Relaxed structures: TaVH

Films of TaVH with (010) faces were cut to different thicknesses. Each has the bulk's composition, and bare surfaces. Indices refer to the conventional cell of the ordered crystal (Cm). The in-plane lattice was held at the bulk's, and all atoms relaxed.

TaVH (Cm), relaxed in PBEsol (GPAW):
{"group": "Cm", "cell": {"a": 4.602, "b": 3.222, "c": 4.482, "beta": 90.19}, "sites": [["H", "2a", 0.4176, 0.5, 0.1043], ["Ta", "2a", 0.2908, 0.5, 0.6904], ["V", "2a", 0.2916, 0, 0.2053]]}

The (010) surface of TaVH (Cm), 4.8 Å film, relaxed in PBEsol (GPAW):
9
Lattice="4.4815 -0.0002 0 -0.0156 4.602 0 0 0 16.2214" pbc="T T F"
H 0.771 1.586 6.246
Ta 2.978 1.656 6.64
V 0.845 3.427 6.681
V 0.787 1.506 8.111
Ta 2.992 3.834 8.111
H 0.399 4.333 8.111
V 0.845 3.427 9.541
Ta 2.978 1.656 9.582
H 0.771 1.586 9.975

The (010) surface of TaVH (Cm), 6.4 Å film, relaxed in PBEsol (GPAW):
12
Lattice="4.4815 -0.0002 0 -0.0156 4.602 0 0 0 17.8322" pbc="T T F"
H 0.813 1.531 6.201
Ta 3.034 1.63 6.588
V 0.815 3.366 6.677
V 0.815 1.461 8.046
Ta 3.004 3.828 8.115
H 0.428 4.291 8.111
Ta 3.011 1.527 9.717
H 0.436 1.99 9.722
V 0.807 3.762 9.786
V 0.822 1.065 11.155
Ta 3.026 3.931 11.244
H 0.806 3.832 11.631

The (010) surface of TaVH (Cm), 8.1 Å film, relaxed in PBEsol (GPAW):
15
Lattice="4.4815 -0.0002 0 -0.0156 4.602 0 0 0 19.4429" pbc="T T F"
H 0.856 1.511 6.226
Ta 3.048 1.545 6.626
V 0.84 3.382 6.693
V 0.831 1.456 8.073
Ta 3.019 3.755 8.096
H 0.399 4.315 8.097
Ta 3.021 1.477 9.721
H 0.437 1.978 9.721
V 0.831 3.734 9.721
Ta 3.019 3.755 11.347
H 0.399 4.315 11.346
V 0.831 1.456 11.37
Ta 3.048 1.545 12.817
V 0.84 3.382 12.75
H 0.856 1.511 13.217
